Relaxed structures: IrCu

In IrCu, every Ir atom was replaced by Ni, Mo or Au. Each began in the structure of IrCu, and the atoms and the lattice relaxed within its symmetry.

NiCu (P4/mmm), relaxed in PBE (SIESTA):
{"group": "P4/mmm", "cell": {"a": 2.48, "c": 3.664}, "sites": [["Cu", "1d", 0.5, 0.5, 0.5], ["Ni", "1a", 0, 0, 0]]}

NiCu (P4/mmm), held on the lattice of IrCu, spin-polarized, relaxed in PBEsol (our DFT code):
{"group": "P4/mmm", "cell": {"a": 2.657, "c": 3.647}, "sites": [["Cu", "1d", 0.5, 0.5, 0.5], ["Ni", "1a", 0, 0, 0]]}

NiCu (P4/mmm), held on the lattice of IrCu, spin-polarized, relaxed in r2SCAN (our DFT code):
{"group": "P4/mmm", "cell": {"a": 2.664, "c": 3.672}, "sites": [["Cu", "1d", 0.5, 0.5, 0.5], ["Ni", "1a", 0, 0, 0]]}

NiCu (P4/mmm), held on the lattice of IrCu, spin-polarized, relaxed in PBE (SIESTA):
{"group": "P4/mmm", "cell": {"a": 2.68, "c": 3.751}, "sites": [["Cu", "1d", 0.5, 0.5, 0.5], ["Ni", "1a", 0, 0, 0]]}
